Relaxed structures: CaTe

Biaxial strain was applied to CaTe in the (111) plane. Positive strain is tensile. The atoms and the rest of the lattice relaxed, so that the only stress is the imposed one.

CaTe (Fm-3m), relaxed in PBE+rVV10L (VASP):
{"group": "Fm-3m", "cell": {"a": 6.354}, "sites": [["Ca", "4a", 0, 0, 0], ["Te", "4b", 0, 0, 0.5]]}

CaTe (Fm-3m), relaxed in TPSS (VASP):
{"group": "Fm-3m", "cell": {"a": 6.387}, "sites": [["Ca", "4a", 0, 0, 0], ["Te", "4b", 0, 0, 0.5]]}

CaTe (Fm-3m), relaxed in vdW-DF (SIESTA):
{"group": "Fm-3m", "cell": {"a": 6.489}, "sites": [["Ca", "4a", 0, 0, 0], ["Te", "4b", 0, 0, 0.5]]}

CaTe (Fm-3m), -1% biaxial strain in the (111) plane, relaxed in PBEsol (Quantum ESPRESSO):
{"group": "R-3m", "cell": {"a": 4.404, "c": 10.991}, "sites": [["Ca", "3a", 0, 0, 0], ["Te", "3b", 0, 0, 0.5]]}

CaTe (Fm-3m), -1% biaxial strain in the (111) plane, relaxed in PBE+rVV10L (VASP):
{"group": "R-3m", "cell": {"a": 4.448, "c": 11.099}, "sites": [["Ca", "3a", 0, 0, 0], ["Te", "3b", 0, 0, 0.5]]}

CaTe (Fm-3m), -1% biaxial strain in the (111) plane, relaxed in TPSS (VASP):
{"group": "R-3m", "cell": {"a": 4.472, "c": 11.153}, "sites": [["Ca", "3a", 0, 0, 0], ["Te", "3b", 0, 0, 0.5]]}

CaTe (Fm-3m), -1% biaxial strain in the (111) plane, relaxed in vdW-DF (SIESTA):
{"group": "R-3m", "cell": {"a": 4.543, "c": 11.314}, "sites": [["Ca", "3a", 0, 0, 0], ["Te", "3b", 0, 0, 0.5]]}

CaTe (Fm-3m), -2% biaxial strain in the (111) plane, relaxed in PBEsol (Quantum ESPRESSO):
{"group": "R-3m", "cell": {"a": 4.36, "c": 11.085}, "sites": [["Ca", "3a", 0, 0, 0], ["Te", "3b", 0, 0, 0.5]]}

CaTe (Fm-3m), -2% biaxial strain in the (111) plane, relaxed in PBE+rVV10L (VASP):
{"group": "R-3m", "cell": {"a": 4.404, "c": 11.192}, "sites": [["Ca", "3a", 0, 0, 0], ["Te", "3b", 0, 0, 0.5]]}

CaTe (Fm-3m), -2% biaxial strain in the (111) plane, relaxed in TPSS (VASP):
{"group": "R-3m", "cell": {"a": 4.427, "c": 11.244}, "sites": [["Ca", "3a", 0, 0, 0], ["Te", "3b", 0, 0, 0.5]]}

CaTe (Fm-3m), -2% biaxial strain in the (111) plane, relaxed in vdW-DF (SIESTA):
{"group": "R-3m", "cell": {"a": 4.497, "c": 11.395}, "sites": [["Ca", "3a", 0, 0, 0], ["Te", "3b", 0, 0, 0.5]]}

CaTe (Fm-3m), -3% biaxial strain in the (111) plane, relaxed in PBEsol (Quantum ESPRESSO):
{"group": "R-3m", "cell": {"a": 4.315, "c": 11.178}, "sites": [["Ca", "3a", 0, 0, 0], ["Te", "3b", 0, 0, 0.5]]}

CaTe (Fm-3m), -3% biaxial strain in the (111) plane, relaxed in PBE+rVV10L (VASP):
{"group": "R-3m", "cell": {"a": 4.359, "c": 11.285}, "sites": [["Ca", "3a", 0, 0, 0], ["Te", "3b", 0, 0, 0.5]]}

CaTe (Fm-3m), -3% biaxial strain in the (111) plane, relaxed in TPSS (VASP):
{"group": "R-3m", "cell": {"a": 4.381, "c": 11.335}, "sites": [["Ca", "3a", 0, 0, 0], ["Te", "3b", 0, 0, 0.5]]}

CaTe (Fm-3m), -3% biaxial strain in the (111) plane, relaxed in vdW-DF (SIESTA):
{"group": "R-3m", "cell": {"a": 4.451, "c": 11.48}, "sites": [["Ca", "3a", 0, 0, 0], ["Te", "3b", 0, 0, 0.5]]}

CaTe (Fm-3m), -3% biaxial strain in the (111) plane, other dimensions held, relaxed in PBEsol (Quantum ESPRESSO):
{"group": "R-3m", "cell": {"a": 4.315, "c": 10.898}, "sites": [["Ca", "3a", 0, 0, 0], ["Te", "3b", 0, 0, 0.5]]}

CaTe (Fm-3m), -3% biaxial strain in the (111) plane, other dimensions held, relaxed in PBE+rVV10L (VASP):
{"group": "R-3m", "cell": {"a": 4.359, "c": 11.006}, "sites": [["Ca", "3a", 0, 0, 0], ["Te", "3b", 0, 0, 0.5]]}

CaTe (Fm-3m), -3% biaxial strain in the (111) plane, other dimensions held, relaxed in TPSS (VASP):
{"group": "R-3m", "cell": {"a": 4.381, "c": 11.064}, "sites": [["Ca", "3a", 0, 0, 0], ["Te", "3b", 0, 0, 0.5]]}

CaTe (Fm-3m), -3% biaxial strain in the (111) plane, other dimensions held, relaxed in vdW-DF (SIESTA):
{"group": "R-3m", "cell": {"a": 4.451, "c": 11.24}, "sites": [["Ca", "3a", 0, 0, 0], ["Te", "3b", 0, 0, 0.5]]}
